Relaxed structures: Nb6MoRu

In Nb6MoRu, every Ru atom was replaced by Co, Rh or Os. Each began in the structure of Nb6MoRu, and the atoms and the lattice relaxed within its symmetry.

Nb6MoCo (Pmmm), relaxed in PBEsol (Quantum ESPRESSO):
{"group": "Pmmm", "cell": {"a": 3.215, "b": 6.333, "c": 6.397}, "sites": [["Co", "1e", 0, 0.5, 0], ["Mo", "1a", 0, 0, 0], ["Nb", "1c", 0, 0, 0.5], ["Nb", "1g", 0, 0.5, 0.5], ["Nb", "4v", 0.5, 0.2523, 0.2414]]}

Nb6MoRh (Pmmm), relaxed in PBEsol (Quantum ESPRESSO):
{"group": "Pmmm", "cell": {"a": 3.235, "b": 6.398, "c": 6.447}, "sites": [["Mo", "1a", 0, 0, 0], ["Nb", "1c", 0, 0, 0.5], ["Nb", "1g", 0, 0.5, 0.5], ["Nb", "4v", 0.5, 0.248, 0.2457], ["Rh", "1e", 0, 0.5, 0]]}

Nb6MoOs (Pmmm), relaxed in PBEsol (Quantum ESPRESSO):
{"group": "Pmmm", "cell": {"a": 3.213, "b": 6.407, "c": 6.469}, "sites": [["Mo", "1a", 0, 0, 0], ["Nb", "1c", 0, 0, 0.5], ["Nb", "1g", 0, 0.5, 0.5], ["Nb", "4v", 0.5, 0.2503, 0.2434], ["Os", "1e", 0, 0.5, 0]]}
